HfTiN2Cl2 (P21/m)

The starting structure is that of TiNCl (Pmmn), with 1/2 of the Ti replaced by Hf in one ordered arrangement.

Method
The geometry is from PBE+D3(BJ) (VASP, 520 eV cutoff) under symmetry constraints. Single-point runs followed with GLLB-SC (GPAW) and LDA+U (Quantum ESPRESSO; U = 2.5 eV on Ti 3d with atomic projectors).

Computing times, on virtual CPUs of a shared server
Method | k-points | One run
PBE+D3(BJ) (VASP) | 3×7×3 | not given
LDA+U (Quantum ESPRESSO) | 3×7×3 | 14 min on 1 CPU
GLLB-SC (GPAW) | 3×7×3 | not given
One run is the wall time to compute the 12-atom cell from scratch, at fixed geometry with those k-points, plus any analysis of its bands, orbitals and charges, which differs between methods.

Properties
Property | Method and value
Band gap (eV) | PBE+D3(BJ) gives 1.10, GLLB-SC gives 2.29, LDA+U gives 1.26
Formation energy (eV/atom) | PBE+D3(BJ) gives −1.776
Volume per atom (Å³) | PBE+D3(BJ) gives 17.89
Bulk modulus (GPa) | PBE+D3(BJ) gives 45
Shear modulus (GPa) | PBE+D3(BJ) gives 34
Highest TO phonon at Γ (cm⁻¹) | PBE+D3(BJ) gives 783

In PBE+D3(BJ) the gap is direct; the valence edge is mainly N p; the conduction edge is mainly Ti d.

Stability
At 0 K, PBE+D3(BJ) finds no imaginary vibration at the zone centre.

Structure
The crystal is monoclinic, P21/m (No. 11), with a = 8.025 Å, b = 3.374 Å, c = 8.867 Å, β = 116.6°. Its sites are N 2e (0.095, 1/4, 0.950), 2e (0.390, 3/4, 0.042); Cl 2e (0.795, 1/4, 0.358), 2e (0.290, 1/4, 0.323); Ti 2e (0.170, 3/4, 0.093); Hf 2e (0.318, 1/4, 0.884). Hf has 2 Cl at 2.55 and 4 N at 2.10 to 2.13 Å; Ti has 2 Cl at 2.49 and 4 N at 1.98 to 2.03 Å.